Computed properties of Cd2As2O7 (P-1)

Cd2As2O7 was modelled from Mg2V2O7 (P-1) by replacing V by As, then replacing Mg by Cd.

Structure relaxed by r2SCAN in the program VASP. Also run on that structure: the hybrid HSE06 (VASP). Relaxed separately: PBEsol (VASP).

Computing times, on virtual CPUs of a shared Intel Xeon server
Method | k-points | One run
r2SCAN (VASP) | 5×4×2 | 4.2 min on 8 CPUs
PBEsol (VASP) | 5×4×2 | 3.8 min on 2 CPUs
rSCAN (VASP) | 5×4×2 | 3.2 min on 12 CPUs
r2SCAN-L (VASP) | 5×4×2 | 2.6 min on 4 CPUs
PBE0-1/3 (VASP) | 3×3×1 | 6.5 min on 8 CPUs
HSE06 (VASP) | 3×3×1 | 5.7 min on 8 CPUs
HSE06+BSE (VASP) | 5×5×2 | 44 min on 16 CPUs
One run is the wall time to compute the 22-atom cell from scratch, at fixed geometry with those k-points, plus any analysis of its bands, orbitals and charges, which differs between methods. The time of a method with +BSE in its name includes its semilocal bands and screening, but not the run whose gap it borrows.

Optical values are for the mean permittivity over polarisations, from direct transitions, broadened by 0.1 eV or more, and lack excitons, local fields and phonons. They have a k-mesh of their own (8×6×4), which can leave them a few per cent off. For HSE06 they come from the transitions of r2SCAN, all moved by the difference between the direct gaps, which can jump by a few tenths of an eV where that gap changes its k-point or its bands. The onset of absorption is not the band gap. In tests on known crystals, it was typically 23% too low in PBEsol and 8% too low in r2SCAN, but 9% too high with the hybrid HSE06.

Triclinic, P-1 (No. 2), with a = 4.893 Å, b = 5.735 Å, c = 11.446 Å, α = 75.9°, β = 79.4°, γ = 83.1°
O 2i (0.219, 0.389, 0.2056), 2i (0.225, 0.861, 0.0575), 2i (0.224, 0.368, 0.5534), 2i (0.717, 0.055, 0.5521), 2i (0.718, 0.561, 0.0632), 2i (0.768, 0.089, 0.2863), 2i (0.455, 0.719, 0.2692)
Cd 2i (0.996, 0.205, 0.0953), 2i (0.001, 0.293, 0.3998)
As 2i (0.405, 0.630, 0.1404), 2i (0.417, 0.143, 0.6334)

At 0 K, PBEsol finds no imaginary vibration at the zone centre, though the machine-learned potential MACE-MPA-0 finds a vibration that is very soft or unstable.

Method | Band gap (eV) | Formation energy (eV/atom) | Volume per atom (Å³) | Onset of strong absorption (10 per μm), in eV
r2SCAN | 2.43 | −1.439 | 13.87 | 4.39
HSE06 | 3.60 | n/a | n/a | 5.30
PBEsol | 1.64 | −1.285 | 13.83 | 3.64

In r2SCAN the gap is indirect; the valence edge is mainly O p; the conduction edge is mainly Cd s, O s and As s. PBE0-1/3 typically makes a semiconductor's gap 1.1 eV too wide. The hybrid PBE0-1/3 in the program VASP disagrees on the band gap, giving 5.17 eV. Excitons were added by the Bethe-Salpeter equation (HSE06+BSE, in VASP), on r2SCAN bands moved rigidly to the gap of HSE06. The equation's k-mesh and limited bands can put its refractive index 5% off, or 10% near the absorption edge. HSE06's gap is often 1 to 3 eV too narrow in a wide-gap crystal, and about 1 eV in a thin film, which puts the excitons too low by as much, and an index up to 15% too high. In HSE06+BSE, the mean refractive index at 589 nm is 1.93.

A sample of this composition has been made, with a cell that fits C2/m (Weil, 2001).